Relaxed structures: Rb2CdF6

In Rb2CdF6, every Rb atom was replaced by Li, Na or K. Each began in the structure of Rb2CdF6, and the atoms and the lattice relaxed within its symmetry.

Rb2CdF6 (Fm-3m), relaxed in r2SCAN (our DFT code):
{"group": "Fm-3m", "cell": {"a": 8.581}, "sites": [["Cd", "4a", 0, 0, 0], ["F", "24e", 0, 0, 0.2383], ["Rb", "8c", 0.25, 0.25, 0.25]]}

Rb2CdF6 (Fm-3m), relaxed in WC (Quantum ESPRESSO):
{"group": "Fm-3m", "cell": {"a": 8.693}, "sites": [["Cd", "4a", 0, 0, 0], ["F", "24e", 0, 0, 0.2361], ["Rb", "8c", 0.25, 0.25, 0.25]]}

Rb2CdF6 (Fm-3m), relaxed in LDA (SIESTA):
{"group": "Fm-3m", "cell": {"a": 8.192}, "sites": [["Cd", "4a", 0, 0, 0], ["F", "24e", 0, 0, 0.2501], ["Rb", "8c", 0.25, 0.25, 0.25]]}

Li2CdF6 (Fm-3m), unstable to distortion according to a learned potential, relaxed in PBEsol (our DFT code):
{"group": "Fm-3m", "cell": {"a": 7.772}, "sites": [["Cd", "4a", 0, 0, 0], ["F", "24e", 0, 0, 0.2595], ["Li", "8c", 0.25, 0.25, 0.25]]}

Li2CdF6 (Fm-3m), unstable to distortion according to a learned potential, relaxed in WC (Quantum ESPRESSO):
{"group": "Fm-3m", "cell": {"a": 7.811}, "sites": [["Cd", "4a", 0, 0, 0], ["F", "24e", 0, 0, 0.2596], ["Li", "8c", 0.25, 0.25, 0.25]]}

Li2CdF6 (Fm-3m), unstable to distortion according to a learned potential, relaxed in HSE06 (our DFT code):
{"group": "Fm-3m", "cell": {"a": 7.85}, "sites": [["Cd", "4a", 0, 0, 0], ["F", "24e", 0, 0, 0.2565], ["Li", "8c", 0.25, 0.25, 0.25]]}

Li2CdF6 (Fm-3m), unstable to distortion according to a learned potential, relaxed in LDA (SIESTA):
{"group": "Fm-3m", "cell": {"a": 7.556}, "sites": [["Cd", "4a", 0, 0, 0], ["F", "24e", 0, 0, 0.2665], ["Li", "8c", 0.25, 0.25, 0.25]]}

Na2CdF6 (Fm-3m), unstable to distortion according to a learned potential, relaxed in r2SCAN (our DFT code):
{"group": "Fm-3m", "cell": {"a": 7.881}, "sites": [["Cd", "4a", 0, 0, 0], ["F", "24e", 0, 0, 0.2568], ["Na", "8c", 0.25, 0.25, 0.25]]}

Na2CdF6 (Fm-3m), unstable to distortion according to a learned potential, relaxed in PBEsol (our DFT code):
{"group": "Fm-3m", "cell": {"a": 7.927}, "sites": [["Cd", "4a", 0, 0, 0], ["F", "24e", 0, 0, 0.2556], ["Na", "8c", 0.25, 0.25, 0.25]]}

Na2CdF6 (Fm-3m), unstable to distortion according to a learned potential, relaxed in WC (Quantum ESPRESSO):
{"group": "Fm-3m", "cell": {"a": 7.995}, "sites": [["Cd", "4a", 0, 0, 0], ["F", "24e", 0, 0, 0.2548], ["Na", "8c", 0.25, 0.25, 0.25]]}

Na2CdF6 (Fm-3m), unstable to distortion according to a learned potential, relaxed in HSE06 (our DFT code):
{"group": "Fm-3m", "cell": {"a": 8.004}, "sites": [["Cd", "4a", 0, 0, 0], ["F", "24e", 0, 0, 0.2526], ["Na", "8c", 0.25, 0.25, 0.25]]}

Na2CdF6 (Fm-3m), unstable to distortion according to a learned potential, relaxed in LDA (SIESTA):
{"group": "Fm-3m", "cell": {"a": 7.659}, "sites": [["Cd", "4a", 0, 0, 0], ["F", "24e", 0, 0, 0.2642], ["Na", "8c", 0.25, 0.25, 0.25]]}

K2CdF6 (Fm-3m), unstable to distortion according to a learned potential, relaxed in PBEsol (our DFT code):
{"group": "Fm-3m", "cell": {"a": 8.312}, "sites": [["Cd", "4a", 0, 0, 0], ["F", "24e", 0, 0, 0.2453], ["K", "8c", 0.25, 0.25, 0.25]]}

K2CdF6 (Fm-3m), unstable to distortion according to a learned potential, relaxed in WC (Quantum ESPRESSO):
{"group": "Fm-3m", "cell": {"a": 8.376}, "sites": [["Cd", "4a", 0, 0, 0], ["F", "24e", 0, 0, 0.2445], ["K", "8c", 0.25, 0.25, 0.25]]}

K2CdF6 (Fm-3m), unstable to distortion according to a learned potential, relaxed in HSE06 (our DFT code):
{"group": "Fm-3m", "cell": {"a": 8.452}, "sites": [["Cd", "4a", 0, 0, 0], ["F", "24e", 0, 0, 0.2409], ["K", "8c", 0.25, 0.25, 0.25]]}

K2CdF6 (Fm-3m), unstable to distortion according to a learned potential, relaxed in LDA (SIESTA):
{"group": "Fm-3m", "cell": {"a": 7.927}, "sites": [["Cd", "4a", 0, 0, 0], ["F", "24e", 0, 0, 0.2575], ["K", "8c", 0.25, 0.25, 0.25]]}

K2CdF6 (Fm-3m), held on the lattice of Rb2CdF6, relaxed in r2SCAN (our DFT code):
{"group": "Fm-3m", "cell": {"a": 8.581}, "sites": [["Cd", "4a", 0, 0, 0], ["F", "24e", 0, 0, 0.2385], ["K", "8c", 0.25, 0.25, 0.25]]}

K2CdF6 (Fm-3m), held on the lattice of Rb2CdF6, relaxed in PBEsol (our DFT code):
{"group": "Fm-3m", "cell": {"a": 8.608}, "sites": [["Cd", "4a", 0, 0, 0], ["F", "24e", 0, 0, 0.2374], ["K", "8c", 0.25, 0.25, 0.25]]}

K2CdF6 (Fm-3m), held on the lattice of Rb2CdF6, relaxed in WC (Quantum ESPRESSO):
{"group": "Fm-3m", "cell": {"a": 8.694}, "sites": [["Cd", "4a", 0, 0, 0], ["F", "24e", 0, 0, 0.2361], ["K", "8c", 0.25, 0.25, 0.25]]}

K2CdF6 (Fm-3m), held on the lattice of Rb2CdF6, relaxed in HSE06 (our DFT code):
{"group": "Fm-3m", "cell": {"a": 8.782}, "sites": [["Cd", "4a", 0, 0, 0], ["F", "24e", 0, 0, 0.2326], ["K", "8c", 0.25, 0.25, 0.25]]}

K2CdF6 (Fm-3m), held on the lattice of Rb2CdF6, relaxed in LDA (SIESTA):
{"group": "Fm-3m", "cell": {"a": 8.192}, "sites": [["Cd", "4a", 0, 0, 0], ["F", "24e", 0, 0, 0.2501], ["K", "8c", 0.25, 0.25, 0.25]]}
